Relaxed structures: In2GaSe2S

One point defect at a time was put into In2GaSe2S: Ga vacancy (site 1 of 2); S-on-Ga antisite (site 1 of 2); In-on-Ga antisite (site 1 of 2). The perfect cell has 36 atoms. Its lattice was held, and the atoms relaxed.

A neutral Ga vacancy (site 1 of 2) in In2GaSe2S (P3m1), 36-atom cell, relaxed in r2SCAN+D3(BJ):
{"group": "P31m", "cell": {"a": 6.718, "c": 24.65}, "sites": [["Ga", "2b", "1/3", "2/3", 0.6632], ["Ga", "3c", 0, 0.3331, 0.2313], ["In", "1a", 0, 0, 0.6055], ["In", "2b", "1/3", "2/3", 0.556], ["In", "3c", 0, 0.3331, 0.338], ["In", "3c", 0, 0.6659, 0.9891], ["In", "3c", 0, 0.6663, 0.8756], ["S", "1a", 0, 0, 0.8287], ["S", "2b", "1/3", "2/3", 0.828], ["S", "3c", 0, 0.6661, 0.3853], ["Se", "1a", 0, 0, 0.0436], ["Se", "2b", "1/3", "2/3", 0.0441], ["Se", "3c", 0, 0.2858, 0.5209], ["Se", "3c", 0, 0.3071, 0.6916], ["Se", "3c", 0, 0.6665, 0.1861]]}

A neutral Ga vacancy (site 1 of 2) in In2GaSe2S (P3m1), 36-atom cell, relaxed in rVV10:
{"group": "P31m", "cell": {"a": 6.875, "c": 24.471}, "sites": [["Ga", "2b", "1/3", "2/3", 0.3353], ["Ga", "3c", 0, 0.3331, 0.7712], ["In", "1a", 0, 0, 0.3934], ["In", "2b", "1/3", "2/3", 0.4463], ["In", "3c", 0, 0.3332, 0.6615], ["In", "3c", 0, 0.6661, 0.0085], ["In", "3c", 0, 0.6665, 0.125], ["S", "1a", 0, 0, 0.1729], ["S", "2b", "1/3", "2/3", 0.1733], ["S", "3c", 0, 0.6662, 0.6134], ["Se", "1a", 0, 0, 0.9526], ["Se", "2b", "1/3", "2/3", 0.9522], ["Se", "3c", 0, 0.2848, 0.4819], ["Se", "3c", 0, 0.308, 0.305], ["Se", "3c", 0, 0.6665, 0.8179]]}

A neutral S-on-Ga antisite (site 1 of 2) in In2GaSe2S (P3m1), 36-atom cell, spin-polarized, relaxed in r2SCAN+D3(BJ):
36
Lattice="5.8177 3.3588 0 0 6.7177 0 0 0 24.6501" pbc="T T T"
In 1.866 3.328 0.09
In 5.756 3.338 0.068
In 3.801 6.694 0.085
In 5.749 3.334 2.849
In 1.849 3.312 2.877
In 3.778 6.687 2.87
S 3.799 4.433 4.008
S 5.72 7.813 4.009
S 1.852 1.083 4.052
Se 1.762 5.19 6.884
Se 5.393 5.632 6.908
Se 3.757 8.886 7.434
Ga 0 4.268 8.184
Ga 3.683 4.581 8.186
S 2.135 1.234 8.605
In 0.13 4.533 10.765
In 3.977 4.58 10.766
In 2.172 1.27 11.108
Se 0.079 2.329 12.181
Se 4.145 2.404 12.242
Se 2.046 5.643 12.181
S 0.043 0.031 15.335
S 1.979 3.387 15.317
S 3.917 6.748 15.318
In 0.039 2.274 16.483
In 3.915 2.267 16.482
In 1.983 5.624 16.483
Ga 0.026 2.265 19.101
Ga 3.902 2.259 19.1
Ga 1.968 5.617 19.101
Se 0.025 0.021 20.199
Se 1.964 3.38 20.208
Se 3.903 6.739 20.207
Se 1.875 1.1 23.374
Se 3.803 4.454 23.393
Se 5.748 7.808 23.392

A neutral S-on-Ga antisite (site 1 of 2) in In2GaSe2S (P3m1), 36-atom cell, spin-polarized, relaxed in rVV10:
36
Lattice="5.954 3.4375 0 0 6.8751 0 0 0 24.4705" pbc="T T T"
In 5.904 3.41 0.041
In 1.92 3.395 0.065
In 3.898 6.842 0.066
In 1.902 3.373 2.902
In 5.896 3.406 2.871
In 3.872 6.836 2.903
S 3.896 4.523 4.043
S 5.865 7.989 4.042
S 1.901 1.099 4.1
Se 1.804 5.378 6.807
Se 5.547 5.769 6.809
Se 3.854 2.24 7.298
Ga 3.783 4.705 8.097
Ga 5.953 7.821 8.097
S 2.173 1.268 8.447
In 0.116 4.638 10.728
In 4.061 4.68 10.729
In 2.205 1.288 11.01
Se 0.083 2.372 12.146
Se 2.082 5.784 12.147
Se 4.204 2.443 12.209
S 2.02 3.47 15.145
S 4.005 6.908 15.145
S 0.039 0.035 15.166
In 0.035 2.33 16.321
In 4.002 2.322 16.32
In 2.025 5.759 16.321
Ga 0.021 2.319 18.99
Ga 3.987 2.313 18.989
Ga 2.009 5.75 18.99
Se 0.019 0.022 20.115
Se 2.004 3.46 20.124
Se 3.989 6.897 20.124
Se 1.932 1.117 23.145
Se 3.902 4.551 23.17
Se 5.891 7.981 23.17

A neutral In-on-Ga antisite (site 1 of 2) in In2GaSe2S (P3m1), 36-atom cell, relaxed in r2SCAN+D3(BJ):
{"group": "P31m", "cell": {"a": 6.718, "c": 24.65}, "sites": [["Ga", "2b", "1/3", "2/3", 0.6659], ["Ga", "3c", 0, 0.3334, 0.2251], ["In", "1a", 0, 0, 0.5528], ["In", "1a", 0, 0, 0.6646], ["In", "2b", "1/3", "2/3", 0.5596], ["In", "3c", 0, 0.3334, 0.3312], ["In", "3c", 0, 0.6675, 0.9979], ["In", "3c", 0, 0.6676, 0.8851], ["S", "1a", 0, 0, 0.8373], ["S", "2b", "1/3", "2/3", 0.8383], ["S", "3c", 0, 0.6669, 0.3781], ["Se", "1a", 0, 0, 0.0527], ["Se", "2b", "1/3", "2/3", 0.0522], ["Se", "3c", 0, 0.3407, 0.5031], ["Se", "3c", 0, 0.353, 0.713], ["Se", "3c", 0, 0.6667, 0.1803]]}

A neutral In-on-Ga antisite (site 1 of 2) in In2GaSe2S (P3m1), 36-atom cell, relaxed in rVV10:
{"group": "P31m", "cell": {"a": 6.875, "c": 24.471}, "sites": [["Ga", "2b", "1/3", "2/3", 0.3329], ["Ga", "3c", 0, 0.3334, 0.7761], ["In", "1a", 0, 0, 0.3339], ["In", "1a", 0, 0, 0.4485], ["In", "2b", "1/3", "2/3", 0.442], ["In", "3c", 0, 0.3334, 0.6671], ["In", "3c", 0, 0.6675, 0.0009], ["In", "3c", 0, 0.6677, 0.1165], ["S", "1a", 0, 0, 0.1651], ["S", "2b", "1/3", "2/3", 0.1639], ["S", "3c", 0, 0.6669, 0.6196], ["Se", "1a", 0, 0, 0.9448], ["Se", "2b", "1/3", "2/3", 0.9453], ["Se", "3c", 0, 0.3403, 0.4994], ["Se", "3c", 0, 0.3529, 0.2844], ["Se", "3c", 0, 0.6667, 0.8223]]}
